Relaxed structures: WCu4

In WCu4, a fraction x of the W atoms was replaced by Zn. Every composition used one cell of 15 atoms with 3 of these sites, and the atoms and the lattice relaxed.

WCu4 (C2/m), relaxed in r2SCAN (doubtful: the cells may differ in a second way, such as a distortion that only some of them made, so their differences needn't come from the stated change):
{"group": "C2/m", "cell": {"a": 4.478, "b": 2.702, "c": 10.577, "beta": 96.8}, "sites": [["Cu", "4i", 0.0978, 0.5, 0.7862], ["Cu", "4i", 0.1991, 0, 0.5952], ["W", "2a", 0, 0, 0]]}

WCu4 (C2/m), relaxed in PBEsol (doubtful: the cells may differ in a second way, such as a distortion that only some of them made, so their differences needn't come from the stated change):
{"group": "C2/m", "cell": {"a": 4.499, "b": 2.667, "c": 10.547, "beta": 97.45}, "sites": [["Cu", "4i", 0.0967, 0.5, 0.7866], ["Cu", "4i", 0.1988, 0, 0.5954], ["W", "2a", 0, 0, 0]]}

ZnW2Cu12 (C2/m), relaxed in PBEsol:
{"group": "C2/m", "cell": {"a": 4.505, "b": 7.782, "c": 10.603, "beta": 98.19}, "sites": [["Cu", "4i", 0.0962, 0.5, 0.7887], ["Cu", "4i", 0.1977, 0, 0.596], ["Cu", "8j", 0.097, 0.1665, 0.7888], ["Cu", "8j", 0.1992, 0.3339, 0.596], ["W", "4g", 0, 0.3334, 0], ["Zn", "2a", 0, 0, 0]]}

Zn2WCu12 (C2/m), spin-polarized, relaxed in PBEsol:
{"group": "C2/m", "cell": {"a": 4.426, "b": 7.858, "c": 10.422, "beta": 95.97}, "sites": [["Cu", "4i", 0.0952, 0, 0.7941], ["Cu", "4i", 0.1979, 0.5, 0.5985], ["Cu", "8j", 0.0935, 0.3329, 0.7921], ["Cu", "8j", 0.1975, 0.1665, 0.5966], ["W", "2b", 0, 0.5, 0], ["Zn", "4g", 0, 0.1684, 0]]}

ZnCu4 (C2/m), relaxed in r2SCAN:
{"group": "C2/m", "cell": {"a": 4.445, "b": 2.57, "c": 10.483, "beta": 97.99}, "sites": [["Cu", "4i", 0.098, 0.5, 0.7953], ["Cu", "4i", 0.1994, 0, 0.5985], ["Zn", "2a", 0, 0, 0]]}

ZnCu4 (C2/m), relaxed in PBEsol:
{"group": "C2/m", "cell": {"a": 4.428, "b": 2.56, "c": 10.441, "beta": 97.98}, "sites": [["Cu", "4i", 0.0981, 0.5, 0.7954], ["Cu", "4i", 0.1994, 0, 0.5985], ["Zn", "2a", 0, 0, 0]]}
